Relaxed structures: CoPtNiSi3

In CoPtNiSi3, every Co atom was replaced by Ru, Pd or Ir. Each began in the structure of CoPtNiSi3, and the atoms and the lattice relaxed within its symmetry.

CoPtNiSi3 (R3m), relaxed in SG4 (VASP):
{"group": "R3m", "cell": {"a": 3.711, "c": 20.147}, "sites": [["Co", "3a", 0, 0, 0.5111], ["Ni", "3a", 0, 0, 0.9935], ["Pt", "3a", 0, 0, 0.1164], ["Si", "3a", 0, 0, 0.3812], ["Si", "3a", 0, 0, 0.6205], ["Si", "3a", 0, 0, 0.8773]]}

CoPtNiSi3 (R3m), relaxed in HSE06 (our DFT code):
{"group": "R3m", "cell": {"a": 3.688, "c": 20.427}, "sites": [["Co", "3a", 0, 0, 0.4868], ["Ni", "3a", 0, 0, 0.0068], ["Pt", "3a", 0, 0, 0.8849], ["Si", "3a", 0, 0, 0.122], ["Si", "3a", 0, 0, 0.3802], ["Si", "3a", 0, 0, 0.6193]]}

RuPtNiSi3 (R3m), unstable to distortion according to a learned potential, relaxed in PBEsol (our DFT code):
{"group": "R3m", "cell": {"a": 3.611, "c": 23.084}, "sites": [["Ni", "3a", 0, 0, 0.008], ["Pt", "3a", 0, 0, 0.8983], ["Ru", "3a", 0, 0, 0.4863], ["Si", "3a", 0, 0, 0.1093], ["Si", "3a", 0, 0, 0.3827], ["Si", "3a", 0, 0, 0.6154]]}

RuPtNiSi3 (R3m), unstable to distortion according to a learned potential, relaxed in SG4 (VASP):
{"group": "R3m", "cell": {"a": 3.6, "c": 23.094}, "sites": [["Ni", "3a", 0, 0, 0.0077], ["Pt", "3a", 0, 0, 0.8982], ["Ru", "3a", 0, 0, 0.4865], ["Si", "3a", 0, 0, 0.1089], ["Si", "3a", 0, 0, 0.3826], ["Si", "3a", 0, 0, 0.6161]]}

RuPtNiSi3 (R3m), unstable to distortion according to a learned potential, relaxed in r2SCAN+rVV10 (our DFT code):
{"group": "R3m", "cell": {"a": 3.602, "c": 23.325}, "sites": [["Ni", "3a", 0, 0, 0.0085], ["Pt", "3a", 0, 0, 0.8992], ["Ru", "3a", 0, 0, 0.4854], ["Si", "3a", 0, 0, 0.1085], ["Si", "3a", 0, 0, 0.3833], ["Si", "3a", 0, 0, 0.615]]}

PdPtNiSi3 (R3m), relaxed in PBEsol (our DFT code):
{"group": "R3m", "cell": {"a": 3.642, "c": 22.902}, "sites": [["Ni", "3a", 0, 0, 0.9906], ["Pd", "3a", 0, 0, 0.5126], ["Pt", "3a", 0, 0, 0.1008], ["Si", "3a", 0, 0, 0.3825], ["Si", "3a", 0, 0, 0.6221], ["Si", "3a", 0, 0, 0.8914]]}

PdPtNiSi3 (R3m), relaxed in SG4 (VASP):
{"group": "R3m", "cell": {"a": 3.63, "c": 22.923}, "sites": [["Ni", "3a", 0, 0, 0.9909], ["Pd", "3a", 0, 0, 0.5124], ["Pt", "3a", 0, 0, 0.1009], ["Si", "3a", 0, 0, 0.3821], ["Si", "3a", 0, 0, 0.6219], ["Si", "3a", 0, 0, 0.8917]]}

PdPtNiSi3 (R3m), relaxed in r2SCAN+rVV10 (our DFT code):
{"group": "R3m", "cell": {"a": 3.638, "c": 23.014}, "sites": [["Ni", "3a", 0, 0, 0.9904], ["Pd", "3a", 0, 0, 0.5129], ["Pt", "3a", 0, 0, 0.1002], ["Si", "3a", 0, 0, 0.3821], ["Si", "3a", 0, 0, 0.622], ["Si", "3a", 0, 0, 0.8924]]}

IrPtNiSi3 (R3m), relaxed in PBEsol (our DFT code):
{"group": "R3m", "cell": {"a": 3.659, "c": 22.809}, "sites": [["Ir", "3a", 0, 0, 0.4851], ["Ni", "3a", 0, 0, 0.0094], ["Pt", "3a", 0, 0, 0.8984], ["Si", "3a", 0, 0, 0.1115], ["Si", "3a", 0, 0, 0.3806], ["Si", "3a", 0, 0, 0.615]]}

IrPtNiSi3 (R3m), relaxed in SG4 (VASP):
{"group": "R3m", "cell": {"a": 3.652, "c": 22.786}, "sites": [["Ir", "3a", 0, 0, 0.5146], ["Ni", "3a", 0, 0, 0.9909], ["Pt", "3a", 0, 0, 0.1018], ["Si", "3a", 0, 0, 0.3845], ["Si", "3a", 0, 0, 0.6194], ["Si", "3a", 0, 0, 0.8888]]}

IrPtNiSi3 (R3m), relaxed in r2SCAN+rVV10 (our DFT code):
{"group": "R3m", "cell": {"a": 3.652, "c": 22.957}, "sites": [["Ir", "3a", 0, 0, 0.5154], ["Ni", "3a", 0, 0, 0.9903], ["Pt", "3a", 0, 0, 0.101], ["Si", "3a", 0, 0, 0.3854], ["Si", "3a", 0, 0, 0.6189], ["Si", "3a", 0, 0, 0.889]]}

IrPtNiSi3 (R3m), relaxed in HSE06 (our DFT code):
{"group": "R3m", "cell": {"a": 3.637, "c": 23.226}, "sites": [["Ir", "3a", 0, 0, 0.4841], ["Ni", "3a", 0, 0, 0.01], ["Pt", "3a", 0, 0, 0.8994], ["Si", "3a", 0, 0, 0.1113], ["Si", "3a", 0, 0, 0.382], ["Si", "3a", 0, 0, 0.6132]]}

IrPtNiSi3 (R3m), held on the lattice of CoPtNiSi3, relaxed in r2SCAN (our DFT code):
{"group": "R3m", "cell": {"a": 3.718, "c": 20.251}, "sites": [["Ir", "3a", 0, 0, 0.4873], ["Ni", "3a", 0, 0, 0.0077], ["Pt", "3a", 0, 0, 0.8917], ["Si", "3a", 0, 0, 0.1152], ["Si", "3a", 0, 0, 0.3736], ["Si", "3a", 0, 0, 0.6246]]}

IrPtNiSi3 (R3m), held on the lattice of CoPtNiSi3, relaxed in PBEsol (our DFT code):
{"group": "R3m", "cell": {"a": 3.714, "c": 20.193}, "sites": [["Ir", "3a", 0, 0, 0.4877], ["Ni", "3a", 0, 0, 0.0079], ["Pt", "3a", 0, 0, 0.8916], ["Si", "3a", 0, 0, 0.1157], ["Si", "3a", 0, 0, 0.3736], ["Si", "3a", 0, 0, 0.6235]]}

IrPtNiSi3 (R3m), held on the lattice of CoPtNiSi3, relaxed in SG4 (VASP):
{"group": "R3m", "cell": {"a": 3.711, "c": 20.149}, "sites": [["Ir", "3a", 0, 0, 0.4881], ["Ni", "3a", 0, 0, 0.0077], ["Pt", "3a", 0, 0, 0.8915], ["Si", "3a", 0, 0, 0.1156], ["Si", "3a", 0, 0, 0.3734], ["Si", "3a", 0, 0, 0.6236]]}

IrPtNiSi3 (R3m), held on the lattice of CoPtNiSi3, relaxed in r2SCAN+rVV10 (our DFT code):
{"group": "R3m", "cell": {"a": 3.71, "c": 20.205}, "sites": [["Ir", "3a", 0, 0, 0.4875], ["Ni", "3a", 0, 0, 0.0077], ["Pt", "3a", 0, 0, 0.8916], ["Si", "3a", 0, 0, 0.1151], ["Si", "3a", 0, 0, 0.3736], ["Si", "3a", 0, 0, 0.6246]]}
